Relaxed structures: Hf2TiSi2

Films of Hf2TiSi2 were cut with (100) or (101) faces. Each has the bulk's composition, and bare surfaces. Indices refer to the conventional cell of the ordered crystal (P4/mbm). The in-plane lattice was held at the bulk's, and all atoms relaxed.

The (100) surface of Hf2TiSi2 (P4/mbm), 10.1 Å film, relaxed in r2SCAN:
15
Lattice="6.7999 0 0 0 3.7001 0 0 0 22.1159" pbc="T T F"
Hf 5.604 0 6.602
Si 0.798 1.85 6.781
Ti 3.403 1.85 7.686
Si 5.942 1.85 8.524
Hf 1.188 0 8.814
Hf 4.563 0 9.851
Si 2.533 1.85 10.209
Ti 0 1.85 11.058
Si 4.267 1.85 11.907
Hf 2.237 0 12.265
Hf 5.611 0 13.302
Si 0.858 1.85 13.592
Ti 3.397 1.85 14.43
Si 6.002 1.85 15.335
Hf 1.196 0 15.514

The (100) surface of Hf2TiSi2 (P4/mbm), 10.1 Å film, relaxed in PBEsol:
15
Lattice="6.7622 0 0 0 3.6711 0 0 0 22.1159" pbc="T T F"
Hf 5.546 0 6.623
Si 0.795 1.836 6.784
Ti 3.383 1.836 7.717
Si 5.911 1.836 8.536
Hf 1.188 0 8.817
Hf 4.541 0 9.858
Si 2.516 1.836 10.211
Ti 0 1.836 11.058
Si 4.247 1.836 11.905
Hf 2.221 0 12.258
Hf 5.574 0 13.299
Si 0.851 1.836 13.58
Ti 3.38 1.836 14.399
Si 5.967 1.836 15.332
Hf 1.216 0 15.493

The (101) surface of Hf2TiSi2 (P4/mbm), 11.3 Å film, relaxed in r2SCAN:
35
Lattice="6.7999 0 0 0 7.7414 0 0 0 23.802" pbc="T T F"
Si 2.496 6.078 6.649
Hf 5.517 2.042 6.718
Ti 0.036 6.781 7.188
Si 4.244 7.56 7.296
Hf 1.175 4.05 7.692
Si 0.91 1.356 8.105
Hf 4.585 4.869 8.068
Ti 3.45 2.074 8.717
Si 5.98 2.837 9.142
Hf 2.213 7.014 9.238
Hf 5.605 0.169 9.678
Si 2.556 4.327 9.88
Ti 0.018 5.106 10.276
Si 4.269 5.833 10.665
Hf 1.206 2.258 10.853
Hf 4.585 3.167 11.37
Si 0.852 7.343 11.491
Ti 3.4 0.346 11.901
Si 5.948 1.091 12.311
Hf 2.215 5.267 12.432
Hf 5.594 6.176 12.949
Si 2.531 2.601 13.137
Ti 6.782 3.328 13.526
Si 4.244 4.107 13.922
Hf 1.195 0.524 14.124
Hf 4.587 1.419 14.564
Si 0.82 5.597 14.66
Ti 3.35 6.36 15.085
Hf 2.215 3.564 15.734
Si 5.89 7.078 15.697
Hf 5.624 4.384 16.11
Si 2.556 0.873 16.506
Ti 6.764 1.653 16.614
Hf 1.283 6.392 17.084
Si 4.304 2.356 17.153

The (101) surface of Hf2TiSi2 (P4/mbm), 11.3 Å film, relaxed in PBEsol:
35
Lattice="6.7622 0 0 0 7.6945 0 0 0 23.802" pbc="T T F"
Hf 5.486 2.033 6.75
Si 2.473 6.036 6.69
Ti 0.021 6.731 7.228
Si 4.213 7.518 7.353
Hf 1.158 4.014 7.714
Si 0.915 1.335 8.121
Hf 4.563 4.838 8.098
Ti 3.431 2.065 8.728
Si 5.946 2.818 9.166
Hf 2.201 6.971 9.262
Hf 5.575 0.164 9.693
Si 2.537 4.297 9.889
Ti 0.016 5.072 10.288
Si 4.25 5.798 10.676
Hf 1.205 2.239 10.856
Hf 4.557 3.149 11.374
Si 0.847 7.292 11.496
Ti 3.381 0.344 11.901
Si 5.915 1.091 12.306
Hf 2.205 5.234 12.428
Hf 5.557 6.144 12.946
Si 2.513 2.585 13.126
Ti 6.746 3.311 13.514
Si 4.225 4.085 13.913
Hf 1.187 0.524 14.109
Hf 4.561 1.412 14.54
Si 0.816 5.565 14.636
Ti 3.331 6.318 15.074
Hf 2.199 3.545 15.704
Si 5.847 7.048 15.681
Hf 5.604 4.368 16.088
Si 2.549 0.865 16.449
Ti 6.741 1.652 16.574
Si 4.289 2.347 17.112
Hf 1.276 6.35 17.052
